Relaxed structures: CdZn4S4Se

A uniaxial stress strained CdZn4S4Se along [11-20]. Positive strain is tensile. Indices refer to the conventional cell of the ordered crystal (R3m). The atoms and the rest of the lattice relaxed, so that the only stress is the imposed one.

CdZn4S4Se (R3m), -1.2% uniaxial strain along [11-20], relaxed in PBEsol (VASP):
{"group": "Cm", "cell": {"a": 6.762, "b": 3.838, "c": 16.196, "beta": 97.94}, "sites": [["Cd", "2a", 0.2362, 0.5, 0.1995], ["S", "2a", 0.0883, 0, 0.2653], ["S", "2a", 0.1855, 0.5, 0.0429], ["S", "2a", 0.2145, 0, 0.6457], ["S", "2a", 0.4801, 0, 0.4547], ["Se", "2a", 0.4502, 0.5, 0.8456], ["Zn", "2a", 0.0017, 0, 0.9975], ["Zn", "2a", 0.0306, 0.5, 0.5997], ["Zn", "2a", 0.1338, 0, 0.4093], ["Zn", "2a", 0.2626, 0, 0.7898]]}

CdZn4S4Se (R3m), -2.4% uniaxial strain along [11-20], relaxed in PBEsol (VASP):
{"group": "Cm", "cell": {"a": 6.795, "b": 3.792, "c": 16.233, "beta": 97.89}, "sites": [["Cd", "2a", 0.2389, 0.5, 0.1992], ["S", "2a", 0.088, 0, 0.2656], ["S", "2a", 0.1904, 0.5, 0.0431], ["S", "2a", 0.2136, 0, 0.6459], ["S", "2a", 0.4756, 0, 0.4549], ["Se", "2a", 0.4517, 0.5, 0.8458], ["Zn", "2a", 0.0046, 0, 0.9972], ["Zn", "2a", 0.0277, 0.5, 0.5995], ["Zn", "2a", 0.1313, 0, 0.4092], ["Zn", "2a", 0.2616, 0, 0.7895]]}

CdZn4S4Se (R3m), -3.6% uniaxial strain along [11-20], relaxed in PBEsol (VASP):
{"group": "Cm", "cell": {"a": 6.827, "b": 3.745, "c": 16.269, "beta": 97.85}, "sites": [["Cd", "2a", 0.2414, 0.5, 0.1989], ["S", "2a", 0.0876, 0, 0.2659], ["S", "2a", 0.1947, 0.5, 0.0433], ["S", "2a", 0.213, 0, 0.6461], ["S", "2a", 0.4716, 0, 0.4552], ["Se", "2a", 0.4531, 0.5, 0.8461], ["Zn", "2a", 0.0069, 0, 0.997], ["Zn", "2a", 0.0251, 0.5, 0.5993], ["Zn", "2a", 0.1294, 0, 0.409], ["Zn", "2a", 0.2605, 0, 0.7893]]}

CdZn4S4Se (R3m), -3.6% uniaxial strain along [11-20], other dimensions held, relaxed in PBEsol (VASP):
{"group": "Cm", "cell": {"a": 6.729, "b": 3.745, "c": 16.158, "beta": 97.98}, "sites": [["Cd", "2a", 0.2391, 0.5, 0.1985], ["S", "2a", 0.0884, 0, 0.2661], ["S", "2a", 0.1921, 0.5, 0.0431], ["S", "2a", 0.2135, 0, 0.6461], ["S", "2a", 0.4747, 0, 0.4553], ["Se", "2a", 0.4519, 0.5, 0.8462], ["Zn", "2a", 0.0054, 0, 0.997], ["Zn", "2a", 0.0267, 0.5, 0.5994], ["Zn", "2a", 0.1308, 0, 0.4092], ["Zn", "2a", 0.2607, 0, 0.7892]]}
